Relaxed structures: BiInF6

The In and Bi atoms of BiInF6 were arranged in different patterns on the sites that they share. All patterns used one cell of 24 atoms with 6 of these sites, and the atoms and the lattice relaxed.

BiInF6 (R-3), relaxed in r2SCAN (VASP):
{"group": "R-3", "cell": {"a": 5.418, "c": 15.553}, "sites": [["Bi", "3a", 0, 0, 0], ["F", "18f", 0.0129, 0.6973, 0.5797], ["In", "3b", 0, 0, 0.5]]}

BiInF6 (R-3), relaxed in PBEsol (GPAW) (doubtful: it relaxed to a cell whose proportions differ from the given one's by over 8%):
{"group": "R-3", "cell": {"a": 5.713, "c": 15.115}, "sites": [["Bi", "3a", 0, 0, 0], ["F", "18f", 0.0159, 0.6189, 0.2467], ["In", "3b", 0, 0, 0.5]]}

BiInF6 (R-3), relaxed in HSE06 (VASP) (doubtful: it relaxed to a cell whose proportions differ from the given one's by over 8%):
{"group": "R-3", "cell": {"a": 6.0, "c": 15.087}, "sites": [["Bi", "3a", 0, 0, 0], ["F", "18f", 0.0145, 0.5693, 0.2467], ["In", "3b", 0, 0, 0.5]]}

BiInF6 (P3), relaxed in PBEsol (GPAW) (doubtful: it relaxed to a cell whose proportions differ from the given one's by over 8%):
{"group": "P3", "cell": {"a": 5.71, "c": 15.147}, "sites": [["Bi", "1a", 0, 0, 0.1532], ["Bi", "1a", 0, 0, 0.6667], ["Bi", "1c", "2/3", "1/3", 0.3377], ["F", "3d", 0.0001, 0.5984, 0.9105], ["F", "3d", 0.022, 0.3902, 0.4212], ["F", "3d", 0.0599, 0.7082, 0.5816], ["F", "3d", 0.0667, 0.3516, 0.0672], ["F", "3d", 0.3358, 0.2776, 0.2448], ["F", "3d", 0.3469, 0.0704, 0.7547], ["In", "1b", "1/3", "2/3", 0.5015], ["In", "1b", "1/3", "2/3", 0.9861], ["In", "1c", "2/3", "1/3", 0.835]]}

BiInF6 (P3), relaxed in HSE06 (VASP) (doubtful: it relaxed to a cell whose proportions differ from the given one's by over 8%):
{"group": "P3", "cell": {"a": 5.924, "c": 15.145}, "sites": [["Bi", "1a", 0, 0, 0.1533], ["Bi", "1a", 0, 0, 0.6671], ["Bi", "1c", "2/3", "1/3", 0.3372], ["F", "3d", 0.0002, 0.564, 0.9104], ["F", "3d", 0.0199, 0.4206, 0.4214], ["F", "3d", 0.0909, 0.741, 0.5815], ["F", "3d", 0.1001, 0.3507, 0.0669], ["F", "3d", 0.3349, 0.248, 0.2449], ["F", "3d", 0.3467, 0.1035, 0.755], ["In", "1b", "1/3", "2/3", 0.5017], ["In", "1b", "1/3", "2/3", 0.9859], ["In", "1c", "2/3", "1/3", 0.8351]]}

BiInF6 (P-3), relaxed in PBEsol (GPAW):
{"group": "P-3", "cell": {"a": 5.622, "c": 15.316}, "sites": [["Bi", "1a", 0, 0, 0], ["Bi", "2d", "1/3", "2/3", 0.8174], ["F", "6g", 0.0194, 0.388, 0.2681], ["F", "6g", 0.0423, 0.3371, 0.9096], ["F", "6g", 0.0601, 0.7269, 0.4243], ["In", "1b", 0, 0, 0.5], ["In", "2d", "1/3", "2/3", 0.3486]]}

BiInF6 (P-3), relaxed in HSE06 (VASP) (doubtful: it relaxed to a cell whose proportions differ from the given one's by over 8%):
{"group": "P-3", "cell": {"a": 5.897, "c": 15.266}, "sites": [["Bi", "1a", 0, 0, 0], ["Bi", "2d", "1/3", "2/3", 0.8177], ["F", "6g", 0.0169, 0.4317, 0.2685], ["F", "6g", 0.0802, 0.3364, 0.9096], ["F", "6g", 0.1053, 0.7721, 0.4245], ["In", "1b", 0, 0, 0.5], ["In", "2d", "1/3", "2/3", 0.349]]}
